Crystal record: TiTa2NbN4 (P-6m2)

This crystal was derived from ZrTa2NbN4 (P-6m2; itself made from NbN by substitution) by replacing Zr by Ti.

We optimised the atoms and lattice with plane-wave PBEsol, keeping the symmetry. For comparison we relaxed it with the machine-learned potential PET-OMat-S.

Computing times, on virtual CPUs of a shared Intel Xeon (Granite Rapids) server
Method | k-points | One run
PBEsol | 14×14×3 | 42 s on 1 CPU
r2SCAN | 14×14×3 | 24 s on 1 CPU
PET-OMat-S | n/a | under 1 s on 1 CPU
One run is the wall time to compute the 8-atom cell from scratch, at fixed geometry with those k-points, plus any analysis of its bands, orbitals and charges, which differs between methods.

The density of states is a broadened average over interpolated bands, and can be 20% or more from the value at the Fermi level itself. The resistivity is only the part that phonons cause in a perfect, ordered crystal, by the Boltzmann equation with harmonic phonons and no thermal expansion. In tests, half of 39 compounds measured 1.2 to 2 times PBEsol's, in part from their defects. A third measured more, carbides often several times as much, and a few somewhat less. Spin-orbit coupling is left out, and can matter with Ta: in tests with Ta, W, Re, Ir and Pt, leaving it out put the resistivity 4 to 36% low. The mean over directions is the inverse of the mean conductivity, and is near a polycrystal's value.

The crystal is hexagonal (P-6m2). Its primitive cell in fractional coordinates:
a, b, c = 2.944, 2.944, 10.837 Å; α, β, γ = 90°, 90°, 120°
N 0.6667 0.3333 0.121
N 0.6667 0.3333 0.879
N 0.6667 0.3333 0.6283
N 0.6667 0.3333 0.3717
Ti 0 0 0
Nb 0 0 0.5
Ta 0.3333 0.6667 0.2436
Ta 0.3333 0.6667 0.7564

At 0 K, PBEsol finds no imaginary vibration in a supercell of 144 atoms.

Property | PBEsol | PET-OMat-S
Formation energy (eV/atom) | −1.435 | −1.270
Volume per atom (Å³) | 10.17 | 10.51
Resistivity from phonons at 300 K (mean over directions), in μΩ cm | 28.1 | n/a
Bulk modulus (GPa) | 338 | 315
Density of states at E_F (states/eV per atom) | 0.26 | n/a

It has no band gap in PBEsol, and the states at the Fermi level are mainly Ti d and Ta d.